Relaxed structures: LaYAl2O6

One point defect at a time was put into LaYAl2O6: Al vacancy; Y vacancy. The perfect cell has 40 atoms. Its lattice was held, and the atoms relaxed.

A neutral Al vacancy in LaYAl2O6 (Imm2), 40-atom cell, spin-polarized, relaxed in r2SCAN (VASP):
39
Lattice="5.2966 0 5.3182 5.2966 0 -5.3182 5.2966 7.4811 0" pbc="T T T"
Al 7.931 3.725 -5.287
O 9.34 7.076 -4.237
O 9.294 4 -4.003
O 5.297 2.008 -2.968
La 8.132 5.725 -2.661
Y 7.878 1.96 -2.594
O 10.593 5.435 -2.107
O 9.182 0.305 -1.445
O 3.823 0.366 -1.422
O 6.77 0.366 -1.422
O 9.214 3.371 -1.33
O 3.953 3.512 -1.304
O 6.64 3.512 -1.304
O 8.041 5.599 -0.297
O 13.145 5.599 -0.297
Al 2.663 0.02 -0.018
Al 7.931 0.02 -0.018
La 5.297 1.827 -0.039
La 10.593 1.767 0.031
Al 7.959 3.725 0.031
Y 5.297 5.506 0.064
Y 10.593 5.573 0.084
O 2.615 1.86 0.468
O 7.978 1.86 0.468
O 6.55 7.076 1.081
O 9.313 7.213 1.241
O 11.873 7.213 1.241
O 6.596 4 1.315
O 9.296 4.007 1.346
O 11.891 4.007 1.346
O 5.297 1.857 2.324
Al 5.297 0.007 2.609
Y 8.012 1.96 2.724
Al 5.297 3.668 2.707
Al 10.593 3.865 2.723
La 7.758 5.725 2.657
O 10.593 5.667 3.093
O 6.708 0.305 3.873
O 6.676 3.371 3.988

A neutral Al vacancy in LaYAl2O6 (Imm2), 40-atom cell, spin-polarized, relaxed in PBEsol (VASP):
39
Lattice="5.2839 0 5.3103 5.2839 0 -5.3103 5.2839 7.4642 0" pbc="T T T"
Al 7.915 3.721 -5.284
O 9.301 7.081 -4.194
O 9.28 4.028 -4.013
O 5.284 2.009 -2.96
La 8.096 5.707 -2.667
Y 7.818 1.91 -2.577
O 10.568 5.416 -2.098
O 3.831 0.345 -1.391
O 6.737 0.345 -1.391
O 9.174 0.316 -1.43
O 9.196 3.349 -1.344
O 3.932 3.478 -1.32
O 6.636 3.478 -1.32
O 8.014 5.584 -0.324
O 13.121 5.584 -0.324
La 5.284 1.802 -0.083
Al 2.65 0.015 -0.017
Al 7.918 0.015 -0.017
Al 7.937 3.721 0.026
La 10.568 1.769 0.074
Y 5.284 5.54 0.082
Y 10.568 5.583 0.087
O 2.601 1.866 0.481
O 7.966 1.866 0.482
O 6.551 7.081 1.116
O 6.572 4.028 1.298
O 9.271 4.047 1.323
O 11.865 4.047 1.323
O 9.289 7.177 1.253
O 11.846 7.177 1.253
O 5.284 1.846 2.276
Al 5.284 0.012 2.622
La 7.756 5.707 2.643
Y 8.033 1.91 2.734
Al 5.284 3.639 2.674
Al 10.568 3.843 2.699
O 10.568 5.648 3.116
O 6.678 0.316 3.881
O 6.656 3.349 3.966

A neutral Y vacancy in LaYAl2O6 (Imm2), 40-atom cell, spin-polarized, relaxed in r2SCAN (VASP):
{"group": "Fmm2", "cell": {"a": 10.593, "b": 14.962, "c": 10.636}, "sites": [["Al", "8c", 0, 0.1246, 0.8747], ["Al", "8c", 0, 0.126, 0.3776], ["Al", "16e", 0.2487, 0.1227, 0.6234], ["La", "8c", 0, 0.2455, 0.6251], ["La", "8d", 0.2478, 0, 0.8746], ["O", "4a", 0, 0, 0.3929], ["O", "4a", 0, 0, 0.9136], ["O", "8b", 0.25, 0.25, 0.1608], ["O", "8c", 0, 0.2493, 0.3499], ["O", "8d", 0.2331, 0, 0.0997], ["O", "16e", 0.1206, 0.1102, 0.2465], ["O", "16e", 0.1272, 0.1435, 0.997], ["O", "16e", 0.128, 0.1164, 0.753], ["O", "16e", 0.1322, 0.1422, 0.4926], ["Y", "4a", 0, 0, 0.1294], ["Y", "8b", 0.25, 0.25, 0.3784]]}

A neutral Y vacancy in LaYAl2O6 (Imm2), 40-atom cell, spin-polarized, relaxed in PBEsol (VASP):
{"group": "Fmm2", "cell": {"a": 10.568, "b": 14.928, "c": 10.621}, "sites": [["Al", "8c", 0, 0.124, 0.3778], ["Al", "8c", 0, 0.1244, 0.874], ["Al", "16e", 0.2484, 0.1232, 0.6239], ["La", "8c", 0, 0.2458, 0.6246], ["La", "8d", 0.2482, 0, 0.874], ["O", "4a", 0, 0, 0.3916], ["O", "4a", 0, 0, 0.9152], ["O", "8b", 0.25, 0.25, 0.1613], ["O", "8c", 0, 0.2486, 0.3487], ["O", "8d", 0.2326, 0, 0.0987], ["O", "16e", 0.1203, 0.11, 0.2454], ["O", "16e", 0.1267, 0.1448, 0.9977], ["O", "16e", 0.1303, 0.1167, 0.7548], ["O", "16e", 0.1329, 0.1431, 0.4922], ["Y", "4a", 0, 0, 0.1324], ["Y", "8b", 0.25, 0.25, 0.377]]}
